Relaxed structures: Fe2Ni

In Fe2Ni, every Fe atom was replaced by Si or Ru. Each began in the structure of Fe2Ni, and the atoms and the lattice relaxed within its symmetry.

Fe2Ni (Fm-3m), spin-polarized, relaxed in PBEsol (VASP):
{"group": "Fm-3m", "cell": {"a": 5.395}, "sites": [["Fe", "8c", 0.25, 0.25, 0.25], ["Ni", "4a", 0, 0, 0]]}

Fe2Ni (Fm-3m), spin-polarized, relaxed in revPBE (Quantum ESPRESSO):
{"group": "Fm-3m", "cell": {"a": 5.565}, "sites": [["Fe", "8c", 0.25, 0.25, 0.25], ["Ni", "4a", 0, 0, 0]]}

Fe2Ni (Fm-3m), spin-polarized, relaxed in r2SCAN (GPAW):
{"group": "Fm-3m", "cell": {"a": 5.482}, "sites": [["Fe", "8c", 0.25, 0.25, 0.25], ["Ni", "4a", 0, 0, 0]]}

Fe2Ni (Fm-3m), spin-polarized, relaxed in RPBE (SIESTA):
{"group": "Fm-3m", "cell": {"a": 5.533}, "sites": [["Fe", "8c", 0.25, 0.25, 0.25], ["Ni", "4a", 0, 0, 0]]}

Si2Ni (Fm-3m), relaxed in PBEsol (VASP):
{"group": "Fm-3m", "cell": {"a": 5.391}, "sites": [["Ni", "4a", 0, 0, 0], ["Si", "8c", 0.25, 0.25, 0.25]]}

Si2Ni (Fm-3m), relaxed in revPBE (Quantum ESPRESSO):
{"group": "Fm-3m", "cell": {"a": 5.471}, "sites": [["Ni", "4a", 0, 0, 0], ["Si", "8c", 0.25, 0.25, 0.25]]}

Si2Ni (Fm-3m), relaxed in r2SCAN (GPAW):
{"group": "Fm-3m", "cell": {"a": 5.399}, "sites": [["Ni", "4a", 0, 0, 0], ["Si", "8c", 0.25, 0.25, 0.25]]}

Ru2Ni (Fm-3m), unstable to distortion according to a learned potential, relaxed in revPBE (Quantum ESPRESSO):
{"group": "Fm-3m", "cell": {"a": 5.636}, "sites": [["Ni", "4a", 0, 0, 0], ["Ru", "8c", 0.25, 0.25, 0.25]]}

Ru2Ni (Fm-3m), unstable to distortion according to a learned potential, relaxed in r2SCAN (GPAW):
{"group": "Fm-3m", "cell": {"a": 5.562}, "sites": [["Ni", "4a", 0, 0, 0], ["Ru", "8c", 0.25, 0.25, 0.25]]}

Ru2Ni (Fm-3m), unstable to distortion according to a learned potential, relaxed in RPBE (SIESTA):
{"group": "Fm-3m", "cell": {"a": 5.64}, "sites": [["Ni", "4a", 0, 0, 0], ["Ru", "8c", 0.25, 0.25, 0.25]]}

Ru2Ni (Fm-3m), held on the lattice of Fe2Ni, spin-polarized, relaxed in PBEsol (VASP):
{"group": "Fm-3m", "cell": {"a": 5.395}, "sites": [["Ni", "4a", 0, 0, 0], ["Ru", "8c", 0.25, 0.25, 0.25]]}

Ru2Ni (Fm-3m), held on the lattice of Fe2Ni, spin-polarized, relaxed in revPBE (Quantum ESPRESSO):
{"group": "Fm-3m", "cell": {"a": 5.565}, "sites": [["Ni", "4a", 0, 0, 0], ["Ru", "8c", 0.25, 0.25, 0.25]]}

Ru2Ni (Fm-3m), held on the lattice of Fe2Ni, spin-polarized, relaxed in r2SCAN (GPAW):
{"group": "Fm-3m", "cell": {"a": 5.482}, "sites": [["Ni", "4a", 0, 0, 0], ["Ru", "8c", 0.25, 0.25, 0.25]]}

Ru2Ni (Fm-3m), held on the lattice of Fe2Ni, spin-polarized, relaxed in RPBE (SIESTA):
{"group": "Fm-3m", "cell": {"a": 5.533}, "sites": [["Ni", "4a", 0, 0, 0], ["Ru", "8c", 0.25, 0.25, 0.25]]}
